Computed properties of Ge8SSe6Te (Cmmm)

Ge8SSe6Te was derived from Pb8SSe6Te (Cmmm; itself made from Pb4SSe3 by substitution) by replacing Pb by Ge.

Structure relaxed by r2SCAN in a DFT program. Also run on that structure: the hybrid HISS+SOC. Relaxed separately: PBEsol.

Computing times, on virtual CPUs of a shared Intel Xeon server
Method | k-points | One run
r2SCAN | 4×4×8 | 1.7 min on 2 CPUs
PBEsol | 4×4×8 | 3.2 min on 1 CPU
HISS+SOC | 2×2×4 | 7 min on 8 CPUs
One run is the wall time to compute the 16-atom cell from scratch, at fixed geometry with those k-points, plus any analysis of its bands, orbitals and charges, which differs between methods.

A machine-learned potential finds that this structure, once disturbed, distorts and gains at least 27 meV per atom. The formation energy's elemental references include the S8 molecule. HISS is a doubly range-separated hybrid on PBE, with exact exchange only at middle range.

Property | Method and value
Band gap (eV) | r2SCAN gives 0.00, HISS+SOC gives 0.28, PBEsol gives 0.00
Formation energy (eV/atom) | r2SCAN gives −0.110, PBEsol gives −0.218
Volume per atom (Å³) | r2SCAN gives 22.41, PBEsol gives 21.69
Bulk modulus (GPa) | PBEsol gives 65
Shear modulus (GPa) | PBEsol gives 47
Debye temperature from elasticity (K) | PBEsol gives 337

It has no band gap in r2SCAN.

The polar vibrations of monochalcogenides of Ge, Sn or Pb are sensitive to the pseudopotential, the basis and, with a narrow gap or none, the k-mesh. Under one functional, two programs can differ on them by tens of cm⁻¹, and even on whether the cell is stable, so a difference between methods needn't come from the functional. At 0 K, PBEsol finds it unstable, with imaginary vibration at the zone centre (down to 85i cm⁻¹).

The crystal is orthorhombic (Cmmm). Its primitive cell in POSCAR format:
Ge8SSe6Te
1.0
3.9843 -11.2884 0
3.9843 11.2884 0
0 0 3.9869
S Se Te Ge
1 6 1 8
Direct
0.5 0.5 0
0.125 0.3754 0.5
0.7466 0.2534 0
0.3754 0.125 0.5
0.6246 0.875 0.5
0.2534 0.7466 0
0.875 0.6246 0.5
0 0 0
0.8725 0.1275 0
0 0.5 0.5
0.1275 0.8725 0
0.271 0.271 0.5
0.3755 0.6245 0
0.5 0 0.5
0.6245 0.3755 0
0.729 0.729 0.5